Relaxed structures: CsRbCd2Sb2

In CsRbCd2Sb2, one Cd atom in 8 was replaced by Li, Na or In. All runs used one cell of 24 atoms, in which the atoms and the lattice relaxed.

Li substituting for Cd in CsRbCd2Sb2 (P4mm), 1 in 8, relaxed in r2SCAN (VASP):
{"group": "Imm2", "cell": {"a": 9.832, "b": 9.836, "c": 17.843}, "sites": [["Cd", "2a", 0, 0, 0.1787], ["Cd", "2a", 0, 0, 0.6681], ["Cd", "2b", 0, 0.5, 0.674], ["Cd", "8e", 0.241, 0.2583, 0.1736], ["Cs", "4d", 0, 0.2484, 0.9959], ["Cs", "4d", 0, 0.2517, 0.4974], ["Li", "2b", 0, 0.5, 0.1734], ["Rb", "4c", 0.2491, 0, 0.8397], ["Rb", "4c", 0.2496, 0.5, 0.8396], ["Sb", "4c", 0.2482, 0, 0.0824], ["Sb", "4c", 0.2492, 0.5, 0.0781], ["Sb", "4d", 0, 0.2481, 0.7665], ["Sb", "4d", 0, 0.2506, 0.2706]]}

Li substituting for Cd in CsRbCd2Sb2 (P4mm), 1 in 8, relaxed in PBEsol (VASP):
{"group": "Imm2", "cell": {"a": 9.67, "b": 9.675, "c": 17.595}, "sites": [["Cd", "2a", 0, 0, 0.1781], ["Cd", "2a", 0, 0, 0.6682], ["Cd", "2b", 0, 0.5, 0.6736], ["Cd", "8e", 0.2415, 0.2578, 0.1733], ["Cs", "4d", 0, 0.2483, 0.9966], ["Cs", "4d", 0, 0.2514, 0.4981], ["Li", "2b", 0, 0.5, 0.1735], ["Rb", "4c", 0.249, 0, 0.8402], ["Rb", "4c", 0.2498, 0.5, 0.8401], ["Sb", "4c", 0.2481, 0, 0.0805], ["Sb", "4c", 0.2486, 0.5, 0.0764], ["Sb", "4d", 0, 0.248, 0.7674], ["Sb", "4d", 0, 0.251, 0.2717]]}

Na substituting for Cd in CsRbCd2Sb2 (P4mm), 1 in 8, relaxed in r2SCAN (VASP):
{"group": "Imm2", "cell": {"a": 9.921, "b": 9.928, "c": 17.777}, "sites": [["Cd", "2a", 0, 0, 0.576], ["Cd", "2b", 0, 0.5, 0.0813], ["Cd", "2b", 0, 0.5, 0.5721], ["Cd", "8e", 0.2424, 0.242, 0.0765], ["Cs", "4c", 0.2462, 0, 0.7525], ["Cs", "4c", 0.2487, 0.5, 0.7533], ["Na", "2a", 0, 0, 0.0765], ["Rb", "4d", 0, 0.2487, 0.4102], ["Rb", "4d", 0, 0.2513, 0.9105], ["Sb", "4c", 0.2431, 0.5, 0.478], ["Sb", "4c", 0.2482, 0.5, 0.9837], ["Sb", "4d", 0, 0.2519, 0.6675], ["Sb", "4d", 0, 0.2572, 0.1738]]}

Na substituting for Cd in CsRbCd2Sb2 (P4mm), 1 in 8, relaxed in PBEsol (VASP):
{"group": "Imm2", "cell": {"a": 9.764, "b": 9.77, "c": 17.532}, "sites": [["Cd", "2a", 0, 0, 0.5763], ["Cd", "2b", 0, 0.5, 0.0808], ["Cd", "2b", 0, 0.5, 0.573], ["Cd", "8e", 0.243, 0.2427, 0.0767], ["Cs", "4c", 0.2463, 0, 0.7518], ["Cs", "4c", 0.2487, 0.5, 0.7524], ["Na", "2a", 0, 0, 0.0768], ["Rb", "4d", 0, 0.2487, 0.4097], ["Rb", "4d", 0, 0.2512, 0.91], ["Sb", "4c", 0.2426, 0.5, 0.4768], ["Sb", "4c", 0.2482, 0.5, 0.9827], ["Sb", "4d", 0, 0.2518, 0.6695], ["Sb", "4d", 0, 0.2576, 0.1757]]}

In substituting for Cd in CsRbCd2Sb2 (P4mm), 1 in 8, relaxed in r2SCAN (VASP):
{"group": "Imm2", "cell": {"a": 10.044, "b": 10.051, "c": 17.426}, "sites": [["Cd", "2a", 0, 0, 0.5769], ["Cd", "2b", 0, 0.5, 0.0733], ["Cd", "2b", 0, 0.5, 0.5796], ["Cd", "8e", 0.2458, 0.2452, 0.5766], ["Cs", "4c", 0.2488, 0.5, 0.2509], ["Cs", "4c", 0.2497, 0, 0.2504], ["In", "2a", 0, 0, 0.0765], ["Rb", "4d", 0, 0.2501, 0.4125], ["Rb", "4d", 0, 0.2506, 0.9115], ["Sb", "4c", 0.2488, 0, 0.48], ["Sb", "4c", 0.2497, 0.5, 0.4839], ["Sb", "4d", 0, 0.2489, 0.672], ["Sb", "4d", 0, 0.251, 0.168]]}

In substituting for Cd in CsRbCd2Sb2 (P4mm), 1 in 8, relaxed in PBEsol (VASP):
{"group": "Imm2", "cell": {"a": 9.882, "b": 9.89, "c": 17.18}, "sites": [["Cd", "2a", 0, 0, 0.0798], ["Cd", "2a", 0, 0, 0.5736], ["Cd", "2b", 0, 0.5, 0.077], ["Cd", "8e", 0.246, 0.2546, 0.0768], ["Cs", "4c", 0.2492, 0, 0.7501], ["Cs", "4c", 0.2496, 0.5, 0.7495], ["In", "2b", 0, 0.5, 0.5769], ["Rb", "4d", 0, 0.2495, 0.4111], ["Rb", "4d", 0, 0.25, 0.9119], ["Sb", "4c", 0.2488, 0.5, 0.9788], ["Sb", "4c", 0.2489, 0, 0.9826], ["Sb", "4d", 0, 0.248, 0.6702], ["Sb", "4d", 0, 0.2511, 0.174]]}
